Relaxed structures from a DFT study of interstitial F in As2Se3 (C2/m)

They can include metastable forms and reference structures, such as a clean host or a free molecule. Learned potentials proposed many of the starting structures, and made any amorphous part.

A periodic cell (40 As, 1 F and 60 Se atoms, charge +1), relaxed in r2SCAN+rVV10:
101
Lattice="-13.6814 0 -0.0324 -6.0329 9.333 -9.487 -6.0329 -9.333 -9.487" pbc="T T T"
Se -13.848 -0.022 -18.68
As -16.152 -0.067 -17.743
Se -18.721 -0.162 -16.369
Se -11.847 -1.889 -16.26
Se -11.868 1.841 -16.265
Se -15.387 -1.878 -15.827
Se -22.297 -0.029 -15.829
Se -15.515 1.789 -15.709
As -17.852 1.941 -15.529
As -10.836 -3.731 -14.881
As -17.607 -1.905 -14.888
As -10.853 -0.017 -14.895
As -10.904 3.71 -14.873
F -18.112 1.616 -13.799
As -14.067 -3.747 -13.618
As -20.891 -1.87 -13.567
As -14.009 -0.012 -13.589
As -20.937 1.826 -13.562
As -14.11 3.735 -13.59
Se -9.433 -5.595 -12.658
Se -16.284 -3.721 -12.688
Se -9.467 -1.901 -12.651
Se -9.499 1.848 -12.657
Se -16.322 3.74 -12.61
Se -9.516 5.606 -12.643
Se -16.237 -0.105 -12.538
Se -13.035 -5.637 -12.256
Se -13.006 -1.859 -12.268
Se -19.877 -3.739 -12.23
Se -13.054 1.904 -12.242
Se -19.98 3.734 -12.219
Se -13.107 5.596 -12.243
Se -19.983 -0.036 -12.127
As -15.577 5.56 -10.853
As -8.717 -7.501 -10.831
As -15.513 -5.709 -10.801
As -8.671 -3.722 -10.841
As -15.529 -1.724 -10.842
As -8.722 0.016 -10.8
As -15.52 1.956 -10.765
As -8.706 3.721 -10.815
As -8.685 7.427 -10.83
Se -11.045 -7.542 -9.917
Se -11.014 -3.721 -9.929
Se -17.822 -5.597 -9.8
Se -17.807 -1.866 -9.819
Se -11.087 0.049 -9.809
Se -17.865 1.866 -9.823
Se -11.062 3.736 -9.787
Se -17.898 5.573 -9.837
Se -11.015 7.43 -9.826
Se -14.694 -7.529 -9.183
Se -14.658 0.043 -9.16
Se -7.838 1.866 -9.197
Se -14.67 3.772 -9.164
Se -7.817 5.575 -9.198
Se -14.686 7.459 -9.177
Se -7.932 -5.59 -9.107
Se -7.86 -1.831 -9.147
Se -14.469 -3.741 -8.967
As -10.262 -5.527 -8.341
As -17.036 -7.522 -8.214
As -10.173 -1.795 -8.209
As -16.99 0.034 -8.198
As -10.194 1.891 -8.212
As -17.021 3.759 -8.18
As -10.14 5.571 -8.19
As -17.012 7.437 -8.205
As -16.933 -3.762 -8.086
Se -13.187 -5.109 -7.373
Se -5.783 -3.725 -6.797
Se -12.751 -1.62 -6.839
Se -5.79 0.005 -6.765
Se -5.787 3.729 -6.772
Se -12.621 1.934 -6.734
Se -12.595 5.59 -6.729
Se -9.648 -3.753 -6.362
Se -16.246 5.601 -6.359
Se -16.306 -5.643 -6.277
Se -16.257 -1.857 -6.275
Se -9.409 -0.016 -6.332
Se -16.234 1.877 -6.325
Se -9.348 3.726 -6.317
As -11.975 -3.629 -5.685
As -4.831 -1.866 -5.381
As -11.648 0.068 -5.398
As -4.796 1.866 -5.391
As -11.568 3.767 -5.349
As -14.94 -3.749 -4.135
As -8.1 -1.895 -4.143
As -14.883 0.001 -4.136
As -8.02 1.854 -4.11
As -14.841 3.721 -4.123
Se -10.331 -1.89 -3.192
Se -3.434 0.014 -3.158
Se -10.249 1.92 -3.121
Se -13.9 -1.886 -2.784
Se -7.062 -0.071 -2.774
Se -13.859 1.861 -2.759
As -9.526 -0.102 -1.33
Se -11.862 -0.023 -0.356

A periodic cell (20 As, 1 F and 30 Se atoms, charge +1), relaxed in r2SCAN+rVV10:
51
Lattice="-0.8078 0 9.4708 6.8407 -9.333 0.0162 6.8407 9.333 0.0162" pbc="T T T"
Se 5.065 -5.518 0.315
Se 5.1 5.644 0.35
Se 5.069 -1.864 0.424
Se 12.13 0.09 0.513
Se 4.997 1.879 0.47
As 2.654 1.798 1.204
As 9.652 -3.637 1.293
As 2.768 -1.859 1.382
As 9.529 3.788 1.353
As 9.684 0.112 1.476
Se 6.575 -7.857 2.105
Se 7.051 -3.535 2.69
Se 6.968 7.29 2.664
Se 7.179 0.041 2.782
Se 7.111 3.733 2.772
Se 3.449 -3.649 3.302
Se 10.363 -1.836 3.307
Se 3.189 0.078 3.251
Se 10.304 1.929 3.33
Se 3.422 3.839 3.413
As 7.948 -5.627 3.473
As 0.843 -0.027 3.805
As 8.036 5.593 4.132
As 8.145 -1.782 4.182
As 8.074 1.893 4.186
F 7.658 -5.421 5.213
As 11.634 0.052 5.446
As 4.905 5.627 5.415
As 4.867 -5.515 5.519
As 4.888 -1.818 5.478
As 4.916 1.901 5.47
Se 9.415 0.011 6.337
Se 2.63 -1.758 6.356
Se 2.689 1.875 6.412
Se 9.474 3.759 6.425
Se 9.527 -3.646 6.46
Se 5.874 7.517 6.728
Se 5.785 -7.411 6.846
Se 5.911 0.039 6.814
Se 5.89 3.753 6.791
Se 5.794 -3.606 6.905
As 10.251 -1.955 8.109
As 3.439 0.043 8.134
As 3.366 -3.62 8.225
As 10.277 2.021 8.243
As 3.432 3.69 8.253
Se 7.937 -5.509 9.137
Se 1.111 0.01 9.096
Se 7.998 -1.8 9.224
Se 7.861 5.624 9.248
Se 7.914 1.899 9.326

A periodic cell (40 As, 1 F and 60 Se atoms, charge +1), relaxed in r2SCAN+rVV10:
101
Lattice="-13.6814 0 -0.0324 -6.0329 9.333 -9.487 -6.0329 -9.333 -9.487" pbc="T T T"
Se -13.842 0.038 -18.689
As -16.17 0.049 -17.679
Se -11.829 -1.839 -16.251
Se -11.81 1.876 -16.256
Se -18.625 0.025 -16.207
Se -15.378 -1.855 -15.828
Se -22.272 -0.001 -15.839
Se -15.38 1.879 -15.808
As -10.85 -3.708 -14.887
As -17.593 -1.802 -14.867
As -10.83 0.009 -14.874
As -10.83 3.742 -14.869
As -17.595 1.85 -14.842
As -14.039 -3.726 -13.601
As -20.9 -1.858 -13.574
As -14.065 -0.002 -13.618
As -20.873 1.88 -13.619
As -14.026 3.73 -13.582
Se -9.495 -5.574 -12.655
Se -9.473 -1.825 -12.659
Se -16.285 -0.004 -12.704
Se -9.429 1.866 -12.665
Se -16.263 3.683 -12.606
Se -9.465 5.602 -12.649
Se -16.25 -3.627 -12.534
Se -13.076 -5.634 -12.255
Se -13.02 -1.884 -12.272
Se -19.896 3.74 -12.252
Se -13.08 5.662 -12.253
Se -19.882 0.009 -12.237
Se -13.027 1.891 -12.248
Se -19.979 -3.697 -12.137
As -8.701 -7.456 -10.815
As -15.525 -5.692 -10.76
As -8.721 -3.751 -10.803
As -15.552 -2.017 -10.827
As -8.676 -0.019 -10.845
As -15.522 1.976 -10.803
As -8.711 3.761 -10.829
As -15.538 5.697 -10.805
As -8.681 7.511 -10.834
Se -11.01 -0.016 -9.927
Se -11.039 3.79 -9.911
Se -11.065 -7.469 -9.786
Se -17.871 -5.599 -9.818
Se -11.083 -3.779 -9.809
Se -17.825 -1.875 -9.803
Se -17.83 1.867 -9.807
Se -17.885 5.619 -9.841
Se -11.013 7.511 -9.822
Se -14.661 -7.491 -9.162
Se -7.835 -5.588 -9.2
Se -14.673 -3.765 -9.156
Se -14.687 3.791 -9.184
Se -7.812 5.635 -9.203
Se -14.674 7.483 -9.169
Se -7.856 -1.888 -9.148
Se -7.926 1.863 -9.117
Se -14.471 0.018 -8.943
As -10.251 1.8 -8.347
As -17.02 -7.475 -8.18
As -10.191 -5.611 -8.215
As -17.005 -3.755 -8.188
As -10.161 -1.93 -8.203
As -17.04 3.789 -8.219
As -10.115 5.684 -8.248
As -16.997 7.506 -8.201
As -16.923 0.038 -8.072
Se -13.188 1.366 -7.362
Se -12.683 5.783 -6.861
Se -12.618 -5.658 -6.75
Se -5.797 -3.736 -6.76
Se -12.749 -2.114 -6.839
Se -5.793 -0.014 -6.804
Se -5.834 3.763 -6.782
Se -16.235 -5.607 -6.313
Se -9.412 -3.723 -6.326
Se -16.266 -1.87 -6.277
Se -9.647 0.012 -6.349
Se -16.322 1.899 -6.266
Se -16.263 5.623 -6.33
Se -9.478 3.806 -6.206
As -11.818 3.672 -6.058
As -11.97 -0.11 -5.676
As -11.653 -3.797 -5.402
As -4.84 -1.857 -5.378
As -4.896 1.893 -5.395
F -12.091 3.952 -4.321
As -14.88 -3.735 -4.131
As -8.089 -1.849 -4.138
As -14.929 0.018 -4.127
As -8.086 1.857 -4.108
As -14.903 3.776 -4.073
Se -10.323 -1.838 -3.191
Se -3.478 0.008 -3.153
Se -10.298 1.862 -3.117
Se -13.904 -1.846 -2.773
Se -7.067 0.005 -2.763
Se -13.942 1.866 -2.721
As -9.537 0.039 -1.366
Se -11.86 0.024 -0.343

A periodic cell (20 As, 1 F and 30 Se atoms, charge +1), relaxed in r2SCAN+rVV10:
51
Lattice="-0.8078 0 9.4708 6.8407 -9.333 0.0162 6.8407 9.333 0.0162" pbc="T T T"
Se 5.08 -5.617 0.299
Se 11.875 -0.091 0.348
Se 4.912 1.908 0.278
Se 5.036 -1.829 0.351
Se 5.011 5.625 0.359
F 2.024 -0.726 0.542
As 9.46 -3.66 1.263
As 2.66 2.045 1.313
As 9.577 3.644 1.265
As 9.596 -0.046 1.369
As 2.912 -1.976 1.535
Se 6.998 -3.709 2.656
Se 7.094 -0.01 2.732
Se 6.99 -7.525 2.762
Se 7.146 3.713 2.768
Se 7.169 7.353 2.899
Se 3.311 3.652 3.07
Se 10.282 -1.919 3.227
Se 3.52 0.021 3.178
Se 10.345 1.796 3.208
Se 3.627 -3.838 3.469
As 7.867 -5.618 4.012
As 8.02 -1.912 4.084
As 8.111 1.822 4.104
As 1.317 -0.042 4.151
As 8.052 5.509 4.236
As 4.603 -5.309 5.253
As 11.665 -0.181 5.327
As 4.793 -1.731 5.413
As 4.864 5.554 5.433
As 5.082 1.888 5.493
Se 2.724 1.958 6.111
Se 9.445 -3.76 6.223
Se 2.514 -1.827 6.24
Se 9.464 -0.019 6.334
Se 9.37 3.709 6.396
Se 6.002 -7.598 6.549
Se 5.776 -3.625 6.659
Se 5.825 7.397 6.77
Se 5.856 3.763 6.914
Se 5.645 0.054 6.993
As 2.867 0.23 7.819
As 10.277 1.853 8.121
As 10.183 -1.842 8.162
Se 0.336 0.642 8.237
As 3.43 -3.672 8.343
As 3.402 3.829 8.272
Se 7.854 -1.843 9.131
Se 7.973 1.858 9.146
Se 7.843 -5.498 9.195
Se 7.943 5.602 9.274

A periodic cell (40 As, 1 F and 60 Se atoms, charge +1), relaxed in r2SCAN+rVV10:
101
Lattice="-13.6814 0 -0.0324 -6.0329 9.333 -9.487 -6.0329 -9.333 -9.487" pbc="T T T"
Se -13.891 0.032 -18.672
As -16.213 0.021 -17.643
Se -11.842 -1.843 -16.277
Se -11.853 1.881 -16.299
Se -18.677 0.003 -16.226
Se -22.287 0.025 -15.87
Se -15.471 -1.893 -15.806
Se -15.43 1.82 -15.785
As -10.882 -3.738 -14.925
As -17.688 -1.882 -14.864
As -10.837 0.019 -14.905
As -10.922 3.783 -14.935
As -17.656 1.828 -14.845
As -14.074 -0.184 -13.675
As -14.308 4.013 -13.748
As -14.099 -3.801 -13.587
As -20.933 -1.817 -13.596
As -20.779 1.893 -13.608
Se -9.552 -1.85 -12.759
Se -9.42 1.96 -12.847
Se -16.342 -3.751 -12.697
Se -9.518 5.651 -12.68
Se -9.541 -5.557 -12.649
Se -16.259 -0.018 -12.637
Se -12.819 1.69 -12.5
Se -16.359 3.706 -12.547
Se -13.06 -1.982 -12.276
Se -13.137 5.685 -12.329
Se -13.091 -5.587 -12.151
Se -19.961 -3.673 -12.246
Se -19.944 3.771 -12.17
Se -20.109 0.038 -12.111
As -9.233 0.177 -11.201
As -8.713 -7.424 -10.835
As -15.568 -5.583 -10.775
As -15.546 -1.882 -10.779
Se -11.726 0.549 -10.758
As -15.463 1.852 -10.789
As -8.753 7.531 -10.83
As -8.692 -3.672 -10.66
As -8.67 3.853 -10.729
As -15.521 5.637 -10.749
Se -17.767 1.861 -9.894
Se -17.914 -5.576 -9.828
Se -17.87 -1.853 -9.841
Se -11.088 3.853 -9.82
Se -17.864 5.609 -9.813
Se -11.122 7.528 -9.831
Se -11.094 -7.422 -9.743
Se -11.031 -3.698 -9.695
Se -14.696 -7.425 -9.154
Se -7.848 -5.583 -9.191
Se -7.867 -1.823 -9.151
Se -7.963 1.933 -9.219
Se -7.879 5.665 -9.171
Se -14.686 7.515 -9.15
Se -14.696 -3.757 -9.139
Se -14.66 -0.079 -9.104
Se -14.65 3.758 -9.131
F -10.849 -0.686 -8.868
As -17.045 -7.433 -8.178
As -10.221 -5.661 -8.204
As -17.034 -3.735 -8.216
As -16.982 -0.019 -8.167
As -10.203 2.066 -8.217
As -16.987 3.756 -8.205
As -10.302 5.701 -8.246
As -17.029 7.512 -8.192
As -9.977 -1.978 -7.952
Se -5.852 -3.693 -6.803
Se -5.823 0.029 -6.792
Se -5.815 3.724 -6.816
Se -12.692 5.605 -6.773
Se -12.606 -5.584 -6.664
Se -12.738 1.81 -6.654
Se -12.569 -1.972 -6.548
Se -9.522 3.651 -6.465
Se -16.3 -5.573 -6.329
Se -16.282 -1.854 -6.318
Se -9.376 0.024 -6.265
Se -16.257 1.873 -6.313
Se -16.267 5.605 -6.33
Se -9.291 -3.832 -5.979
As -4.859 -1.831 -5.405
As -4.833 1.894 -5.408
As -11.739 3.7 -5.405
As -11.585 -0.007 -5.277
As -11.664 -3.787 -5.163
As -14.932 -3.696 -4.105
As -8.107 -1.733 -4.115
As -14.953 0.044 -4.134
As -14.983 3.792 -4.125
As -8.035 1.893 -4.048
Se -3.502 0.037 -3.164
Se -10.298 1.901 -3.163
Se -10.325 -1.832 -3.122
Se -13.97 -1.825 -2.722
Se -7.07 0.068 -2.685
Se -13.983 1.905 -2.723
As -9.541 0.051 -1.28
Se -11.88 0.025 -0.321

A periodic cell (20 As, 1 F and 30 Se atoms, charge +1), relaxed in HSE06:
51
Lattice="-0.8078 0 9.4708 6.8407 -9.333 0.0162 6.8407 9.333 0.0162" pbc="T T T"
Se 5.065 -5.543 0.242
Se 5.001 -1.706 0.232
Se 5.001 5.475 0.217
Se 11.913 -0.033 0.268
Se 4.887 1.889 0.566
As 9.42 -3.77 1.343
As 2.611 -1.806 1.303
As 9.647 -0.068 1.32
As 9.646 3.821 1.307
As 2.619 1.879 1.493
Se 7.083 -3.564 2.553
Se 7.074 7.336 2.561
Se 6.887 -7.483 2.725
Se 7.183 0.048 2.701
Se 7.178 3.726 2.706
Se 3.503 -3.649 3.191
Se 10.336 -1.914 3.215
Se 3.252 0.072 3.234
Se 10.395 1.883 3.236
Se 3.228 3.667 3.27
As 8.063 -1.848 4.021
As 8.169 1.884 4.046
As 8.073 5.61 4.02
As 7.828 -5.686 4.128
As 1.003 0.038 4.074
As 4.717 -5.369 5.151
As 11.558 -0.19 5.179
As 5.479 1.878 5.428
As 4.923 5.466 5.445
As 4.93 -1.703 5.451
F 3.751 1.864 5.831
Se 9.51 -3.816 6.294
Se 2.675 -1.748 6.277
Se 9.456 -0.055 6.266
Se 1.136 1.896 6.296
Se 9.458 3.826 6.264
Se 5.679 -7.446 6.552
Se 5.813 -3.648 6.622
Se 5.804 7.405 6.629
Se 6.005 0.022 6.897
Se 5.99 3.736 6.896
As 3.34 -3.658 8.027
As 10.18 -1.937 8.058
As 3.299 0.049 8.325
As 10.219 1.863 8.325
As 3.281 3.709 8.337
Se 7.833 -5.524 9.21
Se 7.928 -1.853 9.186
Se 1.012 -0.041 9.177
Se 7.975 1.877 9.234
Se 7.932 5.599 9.166

A periodic cell (20 As, 1 F and 30 Se atoms, net moment 1 μB), relaxed in HSE06:
51
Lattice="-0.8078 0 9.4708 6.8407 -9.333 0.0162 6.8407 9.333 0.0162" pbc="T T T"
Se 5.084 -5.559 0.291
Se 5.074 -1.849 0.31
Se 11.932 0.059 0.318
Se 5.037 1.892 0.327
Se 5.052 5.64 0.315
As 9.622 -3.6 1.257
As 2.811 -1.883 1.316
As 9.67 0.083 1.329
As 2.768 1.8 1.257
As 9.627 3.772 1.312
Se 6.98 -7.881 2.547
Se 6.999 -3.24 2.542
Se 7.162 3.762 2.74
Se 7.157 0.149 2.776
Se 7.138 7.384 2.777
As 7.834 -5.556 3.139
Se 3.513 -3.678 3.24
Se 10.348 -1.818 3.227
Se 3.483 0.021 3.196
Se 10.366 1.887 3.269
Se 3.311 3.765 3.26
As 1.246 -0.085 4.046
As 8.111 -1.711 4.063
As 8.133 1.959 4.11
As 8.122 5.572 4.106
F 7.464 -5.545 4.857
As 4.845 -1.838 5.425
As 11.678 0.045 5.424
As 4.844 1.91 5.444
As 4.844 5.624 5.436
As 4.77 -5.561 5.465
Se 2.632 -1.811 6.33
Se 9.474 0.017 6.348
Se 9.48 -3.67 6.383
Se 2.634 1.878 6.367
Se 9.431 3.77 6.392
Se 5.835 0.051 6.732
Se 5.84 7.485 6.714
Se 5.765 -7.45 6.785
Se 5.761 -3.669 6.805
Se 5.795 3.765 6.801
As 10.231 -1.858 8.095
As 3.37 0.06 8.091
As 3.417 -3.687 8.188
As 10.267 1.891 8.203
As 3.371 3.765 8.212
Se 1.113 0.006 9.142
Se 7.905 -5.554 9.216
Se 7.975 -1.799 9.155
Se 7.947 1.917 9.253
Se 7.933 5.607 9.25

A periodic cell (20 As, 1 F and 30 Se atoms, charge -1), relaxed in HSE06:
51
Lattice="-0.8078 0 9.4708 6.8407 -9.333 0.0162 6.8407 9.333 0.0162" pbc="T T T"
Se 5.15 -5.564 0.091
Se 5.151 -1.898 0.091
Se 11.874 0.108 0.308
Se 5.033 1.758 0.295
Se 4.951 5.6 0.285
As 2.751 1.801 1.249
As 2.737 -1.893 1.313
As 9.591 0.07 1.265
As 9.581 3.759 1.331
As 9.553 -3.732 1.373
Se 7.07 -3.734 2.73
Se 7.381 3.678 2.655
Se 7.382 7.52 2.656
Se 7.111 -7.469 2.789
Se 7.107 0.002 2.786
Se 3.654 -3.734 3.166
Se 10.265 -1.9 3.222
Se 3.425 3.764 3.198
Se 3.564 0.031 3.293
Se 10.408 1.835 3.31
F 5.794 5.598 3.978
As 8.04 -5.602 4.082
As 8.038 -1.864 4.08
As 1.344 0.035 4.12
As 8.186 1.83 4.131
As 8.315 5.599 4.079
As 4.486 5.6 5.221
As 4.67 -5.678 5.293
As 4.667 -1.784 5.294
As 4.71 1.938 5.344
As 11.549 -0.074 5.361
Se 2.495 -1.841 6.219
Se 2.492 1.938 6.236
Se 9.339 3.707 6.235
Se 9.333 -0.068 6.255
Se 5.636 3.847 6.607
Se 5.638 7.349 6.605
Se 5.686 -7.527 6.684
Se 5.578 -3.732 6.692
Se 8.909 -3.734 6.715
Se 5.689 0.063 6.685
As 3.443 -3.732 8.055
As 10.029 -1.973 8.091
As 3.189 3.839 8.074
As 3.436 -0.019 8.197
As 10.279 1.884 8.212
Se 1.054 -0.06 9.241
Se 7.853 -5.709 9.276
Se 7.853 -1.755 9.274
Se 7.896 1.922 9.257
Se 7.823 5.598 9.37

A periodic cell (20 As, 1 F and 30 Se atoms, charge +1), relaxed in DD-RSH-CAM:
51
Lattice="-0.8078 0 9.4708 6.8407 -9.333 0.0162 6.8407 9.333 0.0162" pbc="T T T"
Se 5.076 -5.538 0.23
Se 5 -1.718 0.229
Se 5.002 5.478 0.221
Se 11.918 -0.039 0.25
Se 4.905 1.891 0.558
As 9.426 -3.773 1.35
As 2.61 -1.797 1.313
As 9.64 -0.063 1.317
As 9.641 3.818 1.302
As 2.612 1.875 1.477
Se 7.088 -3.572 2.562
Se 7.087 7.337 2.565
Se 6.896 -7.475 2.731
Se 7.2 0.038 2.707
Se 7.198 3.732 2.71
Se 3.5 -3.651 3.189
Se 10.339 -1.913 3.218
Se 3.264 0.073 3.238
Se 10.41 1.883 3.243
Se 3.245 3.668 3.265
As 8.064 -1.858 4.04
As 8.07 5.619 4.045
As 7.839 -5.668 4.133
As 1.013 0.038 4.086
As 8.177 1.882 4.062
As 4.715 -5.373 5.146
As 11.558 -0.187 5.175
As 4.923 -1.713 5.43
As 5.462 1.878 5.436
As 4.911 5.476 5.433
F 3.751 1.863 5.828
Se 9.498 -3.822 6.287
Se 2.671 -1.743 6.277
Se 9.442 -0.048 6.26
Se 1.13 1.888 6.293
Se 9.445 3.814 6.258
Se 5.69 -7.447 6.56
Se 5.798 -3.648 6.634
Se 5.795 7.408 6.639
Se 6.002 0.011 6.889
Se 5.989 3.745 6.886
As 3.342 -3.661 8.035
As 10.185 -1.936 8.061
As 3.304 0.052 8.317
As 10.215 1.866 8.306
As 3.29 3.709 8.321
Se 7.827 -5.537 9.214
Se 7.918 -1.852 9.19
Se 0.996 -0.032 9.179
Se 7.954 1.875 9.221
Se 7.92 5.607 9.176

A periodic cell (20 As, 1 F and 30 Se atoms, net moment 1 μB), relaxed in DD-RSH-CAM:
51
Lattice="-0.8078 0 9.4708 6.8407 -9.333 0.0162 6.8407 9.333 0.0162" pbc="T T T"
Se 5.09 -5.56 0.287
Se 5.084 -1.849 0.309
Se 11.941 0.059 0.316
Se 5.044 1.892 0.325
Se 5.058 5.64 0.314
As 9.618 -3.602 1.261
As 2.805 -1.88 1.319
As 9.663 0.08 1.332
As 2.764 1.803 1.259
As 9.622 3.772 1.317
Se 7.003 -3.235 2.547
Se 6.984 -7.885 2.551
Se 7.173 3.762 2.742
Se 7.167 0.145 2.782
Se 7.149 7.388 2.783
As 7.827 -5.555 3.138
Se 3.527 -3.68 3.246
Se 10.362 -1.818 3.233
Se 3.496 0.021 3.202
Se 10.381 1.888 3.273
Se 3.309 3.766 3.272
As 8.12 -1.712 4.082
As 1.256 -0.082 4.065
As 8.143 1.96 4.123
As 8.132 5.572 4.12
F 7.457 -5.546 4.831
As 4.76 -5.561 5.45
As 4.836 -1.843 5.408
As 11.67 0.048 5.407
As 4.835 1.909 5.431
As 4.835 5.625 5.423
Se 2.62 -1.812 6.326
Se 9.463 0.017 6.343
Se 9.469 -3.672 6.381
Se 2.624 1.879 6.365
Se 9.421 3.77 6.387
Se 5.825 0.047 6.73
Se 5.83 7.489 6.712
Se 5.76 -7.449 6.779
Se 5.756 -3.671 6.799
Se 5.784 3.765 6.8
As 10.241 -1.859 8.096
As 3.38 0.062 8.092
As 3.424 -3.687 8.185
As 10.274 1.891 8.199
As 3.378 3.765 8.205
Se 1.108 0.004 9.145
Se 7.9 -5.554 9.222
Se 7.969 -1.798 9.158
Se 7.94 1.916 9.255
Se 7.927 5.61 9.252

A periodic cell (20 As, 1 F and 30 Se atoms, charge -1), relaxed in DD-RSH-CAM:
51
Lattice="-0.8078 0 9.4708 6.8407 -9.333 0.0162 6.8407 9.333 0.0162" pbc="T T T"
Se 5.142 -5.571 0.119
Se 5.141 -1.892 0.116
Se 11.875 0.071 0.292
Se 5.034 1.798 0.278
Se 4.948 5.6 0.255
As 2.747 1.825 1.248
As 9.515 -3.732 1.344
As 2.762 -1.885 1.305
As 9.587 0.044 1.265
As 9.605 3.753 1.322
Se 7.352 3.679 2.629
Se 7.351 7.52 2.629
Se 7.088 -3.734 2.74
Se 7.131 -7.478 2.782
Se 7.128 0.012 2.78
Se 3.633 -3.735 3.145
Se 3.442 3.758 3.235
Se 10.281 -1.893 3.259
Se 3.573 0.018 3.261
Se 10.415 1.848 3.276
As 8.256 5.601 4.028
As 8.055 -5.606 4.109
As 8.05 -1.862 4.108
As 1.35 0.018 4.108
As 8.192 1.848 4.121
F 5.835 5.598 4.051
As 4.474 5.6 5.208
As 4.686 -5.65 5.315
As 4.684 -1.815 5.313
As 4.698 1.916 5.334
As 11.538 -0.05 5.352
Se 2.498 -1.851 6.244
Se 2.481 1.903 6.245
Se 9.322 -0.034 6.264
Se 9.34 3.718 6.259
Se 5.609 3.823 6.633
Se 5.609 7.374 6.632
Se 5.697 -7.511 6.701
Se 5.605 -3.732 6.716
Se 8.929 -3.733 6.669
Se 5.694 0.047 6.699
As 3.41 -3.734 8.077
As 10.06 -1.97 8.077
As 3.221 3.837 8.059
As 3.426 -0.007 8.185
As 10.268 1.873 8.198
Se 1.052 -0.032 9.232
Se 7.895 1.893 9.25
Se 7.833 -5.672 9.282
Se 7.833 -1.795 9.281
Se 7.842 5.598 9.34

A periodic cell (20 As and 30 Se atoms), relaxed in HSE06:
50
Lattice="-0.8078 0 9.4708 6.8407 -9.333 0.0162 6.8407 9.333 0.0162" pbc="T T T"
Se 5.018 -5.585 0.264
Se 5.018 -1.878 0.263
Se 11.841 0.011 0.305
Se 5 1.859 0.289
Se 4.99 5.601 0.334
As 9.577 -3.73 1.338
As 2.72 -1.858 1.306
As 9.552 -0.017 1.325
As 2.711 1.888 1.311
As 9.562 3.728 1.32
Se 7.102 -7.461 2.726
Se 7.102 -0.004 2.724
Se 7.131 3.728 2.741
Se 7.131 7.472 2.741
Se 7.057 -3.732 2.755
Se 3.471 -3.734 3.229
Se 10.275 -1.888 3.184
Se 3.474 0.024 3.216
Se 10.315 1.841 3.232
Se 3.435 3.755 3.169
As 8.046 -5.593 4.064
As 8.046 -1.871 4.063
As 1.25 0.007 4.063
As 8.09 1.86 4.078
As 8.09 5.599 4.09
As 4.748 -5.6 5.382
As 4.748 -1.865 5.383
As 4.83 1.867 5.434
As 11.672 0.001 5.45
As 4.845 5.6 5.461
Se 9.454 -3.732 6.309
Se 2.544 -1.851 6.276
Se 9.442 -0.022 6.318
Se 2.6 1.89 6.301
Se 9.385 3.72 6.291
Se 5.764 -7.458 6.743
Se 5.719 -3.733 6.732
Se 5.764 -0.008 6.744
Se 5.806 3.731 6.786
Se 5.807 7.469 6.786
As 3.345 -3.734 8.175
As 10.165 -1.851 8.184
As 3.328 0.001 8.164
As 10.169 1.863 8.178
As 3.323 3.715 8.168
Se 7.889 -5.629 9.184
Se 7.89 -1.84 9.183
Se 1.043 -0.023 9.198
Se 7.884 1.887 9.213
Se 7.879 5.599 9.256

A periodic cell (20 As, 1 F and 30 Se atoms, charge -1), relaxed in r2SCAN+rVV10:
51
Lattice="-0.8078 0 9.4708 6.8407 -9.333 0.0162 6.8407 9.333 0.0162" pbc="T T T"
Se 5.163 -5.565 0.137
Se 5.163 -1.896 0.135
Se 11.88 0.071 0.327
Se 5.039 1.795 0.316
Se 4.959 5.601 0.317
As 2.721 1.821 1.247
As 2.697 -1.887 1.293
As 9.561 0.05 1.261
As 9.542 3.752 1.313
As 9.535 -3.733 1.384
Se 7.048 -3.734 2.726
Se 7.326 3.667 2.66
Se 7.327 7.532 2.66
Se 7.091 -7.468 2.772
Se 7.09 0.001 2.769
Se 3.627 -3.732 3.166
Se 10.266 -1.896 3.231
Se 3.428 3.761 3.205
Se 3.568 0.028 3.267
Se 10.412 1.835 3.282
F 5.775 5.599 3.949
As 8.026 -5.604 4.099
As 8.023 -1.862 4.099
As 1.339 0.032 4.125
As 8.181 1.835 4.136
As 8.283 5.599 4.105
As 4.484 5.6 5.231
As 4.669 -5.678 5.27
As 4.672 -1.788 5.271
As 4.743 1.925 5.34
As 11.581 -0.061 5.358
Se 2.491 -1.837 6.233
Se 2.51 1.926 6.244
Se 9.35 -0.054 6.265
Se 9.331 3.704 6.251
Se 5.679 3.842 6.621
Se 5.68 7.355 6.62
Se 5.734 -7.515 6.699
Se 5.622 -3.735 6.684
Se 8.937 -3.734 6.69
Se 5.737 0.051 6.7
As 3.463 -3.732 8.066
As 10.063 -1.961 8.1
As 3.223 3.828 8.084
As 3.464 -0.01 8.204
As 10.306 1.878 8.22
Se 7.836 -5.694 9.247
Se 7.836 -1.771 9.245
Se 1.037 -0.044 9.2
Se 7.877 1.907 9.218
Se 7.795 5.596 9.323

A periodic cell (20 As, 1 F and 30 Se atoms, charge -1), relaxed in HSE06:
51
Lattice="-0.8078 0 9.4708 6.8407 -9.333 0.0162 6.8407 9.333 0.0162" pbc="T T T"
Se 5.156 1.903 0.085
Se 5.161 5.568 0.087
Se 4.925 -5.6 0.289
Se 5.029 -1.755 0.292
Se 11.873 -0.114 0.308
As 2.748 -1.805 1.238
As 9.591 -0.062 1.249
As 9.575 -3.761 1.323
As 2.729 1.89 1.311
As 9.544 3.738 1.387
Se 7.377 -7.524 2.658
Se 7.383 -3.676 2.661
Se 7.06 3.731 2.731
Se 7.127 0 2.781
Se 7.12 7.468 2.782
Se 3.42 -3.762 3.201
Se 10.258 1.899 3.218
Se 3.649 3.736 3.176
Se 10.4 -1.832 3.296
Se 3.564 -0.038 3.284
F 5.795 -5.6 3.97
As 8.308 -5.601 4.086
As 8.185 -1.834 4.14
As 1.347 -0.033 4.12
As 8.034 1.87 4.091
As 8.035 5.597 4.087
As 4.497 -5.601 5.23
As 4.668 1.777 5.292
As 4.666 5.693 5.296
As 4.711 -1.929 5.352
As 11.549 0.06 5.365
Se 9.33 -3.715 6.231
Se 2.494 -1.94 6.24
Se 2.494 1.847 6.217
Se 9.334 0.076 6.258
Se 5.641 -7.358 6.61
Se 5.643 -3.843 6.613
Se 5.703 -0.062 6.696
Se 5.58 3.733 6.688
Se 8.927 3.732 6.717
Se 5.711 7.532 6.7
As 3.191 -3.836 8.073
As 10.031 1.967 8.092
As 3.445 3.737 8.056
As 10.28 -1.889 8.202
As 3.436 0.021 8.192
Se 1.051 0.058 9.233
Se 7.894 -1.927 9.253
Se 7.853 1.763 9.27
Se 7.853 5.706 9.268
Se 7.813 -5.603 9.376
